Computed properties of LuAuSi (P63/mmc)

LuAuSi was modelled from LaAuSi (P63/mmc; itself a constructed crystal) by replacing La by Lu.

Structure relaxed by r2SCAN in our DFT code. Relaxed separately: PBEsol (our DFT code).

Computing times, on virtual CPUs of a shared AMD EPYC server
Method | k-points | One run
r2SCAN (our DFT code) | 10×10×5 | 30 s on 1 CPU
r2SCAN (VASP) | 10×10×5 | not given
PBEsol (our DFT code) | 10×10×5 | 24 s on 1 CPU
TM (VASP) | 10×10×5 | not given
r2SCAN+D3(BJ) (GPAW) | 10×10×5 | not given
HSE06 (our DFT code) | 8×8×4 | 53 s on 4 CPUs
HSE12 (our DFT code) | 8×8×4 | 58 s on 4 CPUs
One run is the wall time to compute the 6-atom cell from scratch, at fixed geometry with those k-points, plus any analysis of its bands, orbitals and charges, which differs between methods.

A machine-learned potential finds that this structure, once disturbed, distorts and gains at least 12 meV per atom. The plasma energy is the unscreened one, from the bands' slopes on the Fermi surface, which was sampled on a fine grid of its own, and not on the k-mesh. It is not the plasmon's energy, which is shifted by transitions between bands. Among metals that have been measured, Drude fits to optical data mostly come within 10% of such values for simple and noble metals. They are up to about 40% lower for transition metals and their compounds, and lower still for strongly correlated ones. The mean over directions is a root mean square. Spin-orbit coupling can matter with Au: in tests on metals with 5d elements, it lowered the plasma energy by 5% typically and 17% at most. The product ρλ of resistivity and mean free path follows from the Fermi surface alone, which was sampled on a fine grid of its own, and not on the k-mesh. It assumes one mean free path λ for all electrons, and gives neither ρ nor λ by itself. The smaller it is, the less resistivity a thin film's or wire's surfaces add. As a guide to real films it is rough: among metals that have been measured, fits to resistivity against thickness match it for some, and are larger for most, at times tenfold. The mean over directions is a harmonic one, and can be far from the value in any one direction: here the values in the basal plane and along c differ by a factor of up to 2.0. Spin-orbit coupling can matter with Au: in tests on W and Pt, it raised ρλ by 10 to 25%.

data_LuAuSi
_symmetry_space_group_name_H-M 'P63/mmc'
_symmetry_Int_Tables_number 194
_cell_length_a 4.219
_cell_length_b 4.219
_cell_length_c 7.632
_cell_angle_alpha 90
_cell_angle_beta 90
_cell_angle_gamma 120
loop_
_atom_site_label
_atom_site_fract_x
_atom_site_fract_y
_atom_site_fract_z
Si1 0.6667 0.3333 0.25
Lu1 0 0 0
Au1 0.3333 0.6667 0.25

Method | Formation energy (eV/atom) | Volume per atom (Å³) | Drude plasma energy (mean over directions), in eV | Resistivity times mean free path, ρλ (mean over directions), in 10⁻¹⁶ Ω m²
r2SCAN | −0.818 | 19.61 | 3.93 | 19.6
PBEsol | −0.795 | 19.10 | 3.96 | 18.7

It has no band gap in r2SCAN. It has none in HSE06 or HSE12 either.

A sample of this composition has been made, with a cell that fits P-6m2 (Fornasini et al., 1992).

At 0 K, PBEsol finds it unstable, with imaginary vibration at the zone centre (down to 103i cm⁻¹).